Relaxed structures: Bi2OSe2

In Bi2OSe2, every Bi atom was replaced by As or Sb. Each began in the structure of Bi2OSe2, and the atoms and the lattice relaxed within its symmetry.

Bi2OSe2 (C2/m), relaxed in LDA (CP2K):
{"group": "C2/m", "cell": {"a": 11.218, "b": 4.156, "c": 10.752, "beta": 103.84}, "sites": [["Bi", "4i", 0.1076, 0, 0.3807], ["Bi", "4i", 0.2061, 0, 0.8631], ["O", "4i", 0.2373, 0, 0.0683], ["Se", "4i", 0.065, 0.5, 0.1916], ["Se", "4i", 0.1479, 0.5, 0.5932]]}

As2OSe2 (C2/m), unstable to distortion according to a learned potential, relaxed in r2SCAN+D3(BJ) (our DFT code):
{"group": "C2/m", "cell": {"a": 10.869, "b": 3.935, "c": 9.991, "beta": 102.25}, "sites": [["As", "4i", 0.1277, 0, 0.3814], ["As", "4i", 0.2089, 0, 0.8807], ["O", "4i", 0.2381, 0.5, 0.9341], ["Se", "4i", 0.0907, 0.5, 0.1938], ["Se", "4i", 0.1494, 0.5, 0.5857]]}

As2OSe2 (C2/m), unstable to distortion according to a learned potential, relaxed in rVV10 (our DFT code):
{"group": "C2/m", "cell": {"a": 11.023, "b": 4.022, "c": 10.154, "beta": 102.78}, "sites": [["As", "4i", 0.1267, 0, 0.3799], ["As", "4i", 0.2117, 0, 0.8791], ["O", "4i", 0.24, 0.5, 0.9333], ["Se", "4i", 0.0833, 0.5, 0.1911], ["Se", "4i", 0.1475, 0.5, 0.5873]]}

As2OSe2 (C2/m), unstable to distortion according to a learned potential, relaxed in HSE06+D3(BJ) (our DFT code):
{"group": "C2/m", "cell": {"a": 10.539, "b": 3.881, "c": 9.803, "beta": 103.19}, "sites": [["As", "4i", 0.1206, 0, 0.3795], ["As", "4i", 0.2083, 0, 0.8773], ["O", "4i", 0.2415, 0.5, 0.9331], ["Se", "4i", 0.084, 0.5, 0.191], ["Se", "4i", 0.1496, 0.5, 0.5863]]}

As2OSe2 (C2/m), unstable to distortion according to a learned potential, relaxed in LDA (CP2K):
{"group": "C2/m", "cell": {"a": 10.553, "b": 3.895, "c": 9.784, "beta": 103.5}, "sites": [["As", "4i", 0.1199, 0, 0.3802], ["As", "4i", 0.211, 0, 0.8743], ["O", "4i", 0.2445, 0.5, 0.9319], ["Se", "4i", 0.0766, 0.5, 0.1894], ["Se", "4i", 0.147, 0.5, 0.5878]]}

Sb2OSe2 (C2/m), relaxed in rVV10 (our DFT code):
{"group": "C2/m", "cell": {"a": 11.485, "b": 4.188, "c": 10.733, "beta": 104.38}, "sites": [["O", "4i", 0.2449, 0.5, 0.9321], ["Sb", "4i", 0.1133, 0, 0.3761], ["Sb", "4i", 0.2041, 0, 0.8698], ["Se", "4i", 0.0791, 0.5, 0.1845], ["Se", "4i", 0.1511, 0.5, 0.587]]}

Sb2OSe2 (C2/m), relaxed in HSE06+D3(BJ) (our DFT code):
{"group": "C2/m", "cell": {"a": 10.982, "b": 4.046, "c": 10.297, "beta": 104.83}, "sites": [["O", "4i", 0.2478, 0.5, 0.9315], ["Sb", "4i", 0.1054, 0, 0.3768], ["Sb", "4i", 0.202, 0, 0.8666], ["Se", "4i", 0.0767, 0.5, 0.184], ["Se", "4i", 0.1549, 0.5, 0.5883]]}

Sb2OSe2 (C2/m), relaxed in LDA (CP2K):
{"group": "C2/m", "cell": {"a": 11.105, "b": 4.087, "c": 10.391, "beta": 105.01}, "sites": [["O", "4i", 0.2487, 0.5, 0.9313], ["Sb", "4i", 0.1076, 0, 0.3771], ["Sb", "4i", 0.2042, 0, 0.865], ["Se", "4i", 0.074, 0.5, 0.1841], ["Se", "4i", 0.1521, 0.5, 0.5876]]}
